Cd4ZnS3Se2 (Imm2)

The starting structure is that of CdS (F-43m), with 2/5 of the S replaced by Se and 1/5 of the Cd replaced by Zn in one ordered arrangement.

PBEsol: plane-wave DFT (Quantum ESPRESSO), gave the structure
HSE06+D3(BJ): hybrid DFT (VASP), at the PBEsol geometry
PET-OMAD-S: machine-learned potential, relaxed for itself
GLLB-SC: DFT with a model potential (GPAW), at the PBEsol geometry

Computing times, on virtual CPUs of a shared server
Method | k-points | One run
PBEsol (Quantum ESPRESSO) | 6×6×6 | 4 min on 8 CPUs
GLLB-SC (GPAW) | 6×6×6 | not given
r2SCAN (VASP) | 6×6×6 | not given
HSE06+D3(BJ) (VASP) | 3×3×3 | not given
PET-OMAD-S | n/a | under 1 s on 1 CPU
One run is the wall time to compute the 10-atom cell from scratch, at fixed geometry with those k-points, plus any analysis of its bands, orbitals and charges, which differs between methods.

The formation energy's elemental references include the S8 molecule.

The crystal is orthorhombic, Imm2 (No. 44), with a = 4.105 Å, b = 20.776 Å, c = 5.815 Å. Its sites are S 4d (0, 0.0892, 0.239), 2b (0, 1/2, 0.284); Zn 2a (0, 0, 0.995); Se 4d (0, 0.3023, 0.237); Cd 4d (0, 0.1926, 0.014), 4d (0, 0.4086, 0.994). Zn has 4 S at 2.33 to 2.39 Å.

Property | Method and value
Band gap (eV) | PBEsol gives 0.65, HSE06+D3(BJ) gives 1.82, GLLB-SC gives 1.78
Formation energy (eV/atom) | PBEsol gives −0.619, PET-OMAD-S gives −0.627
Volume per atom (Å³) | PBEsol gives 24.79, PET-OMAD-S gives 24.74
Bulk modulus (GPa) | PET-OMAD-S gives 58
Harmonic-mean electron mass (m_e) | GLLB-SC gives 0.141
Harmonic-mean hole mass (m_e) | GLLB-SC gives 0.39

In PBEsol the gap is direct; the valence edge is mainly Se p. Local-orbital LDA in the program CP2K disagrees on the harmonic-mean hole mass, giving 0.21 m_e.

At 0 K, PBEsol in the program VASP finds no imaginary vibration at the zone centre.